Monoclinic Hf2IrAs from first principles

This crystal was built from Hf2IrP (P21/m; itself made from Zr2NiP by substitution) by replacing P by As.

Structure relaxed by PBE in the program Quantum ESPRESSO. Also run on that structure: r2SCAN (VASP). Relaxed separately: the machine-learned potential PET-OMat-S.

Computing times, on virtual CPUs of a shared server
Method | k-points | One run
PBE (Quantum ESPRESSO) | 7×10×5 | 3.9 min on 8 CPUs
r2SCAN (VASP) | 7×10×5 | not given
PET-OMat-S | n/a | under 1 s on 1 CPU
One run is the wall time to compute the 8-atom cell from scratch, at fixed geometry with those k-points, plus any analysis of its bands, orbitals and charges, which differs between methods.

The density of states is a broadened average over interpolated bands, and can be 20% or more from the value at the Fermi level itself.

Method | Formation energy (eV/atom) | Volume per atom (Å³) | Bulk modulus (GPa) | Density of states at E_F (states/eV per atom)
PBE | −0.910 | 18.97 | n/a | 0.57
PET-OMat-S | −0.923 | 18.99 | 142 | n/a
r2SCAN | n/a | n/a | n/a | 0.48

It has no band gap in PBE.

At 0 K, PET-OMat-S finds no imaginary vibration in a supercell of 32 atoms.

The crystal is monoclinic, P21/m (No. 11), with a = 5.394 Å, b = 3.867 Å, c = 7.703 Å, β = 109.2°. Its sites are As 2e (0.890, 1/4, 0.200); Hf 2e (0.310, 1/4, 0.085), 2e (0.237, 3/4, 0.439); Ir 2e (0.372, 1/4, 0.705).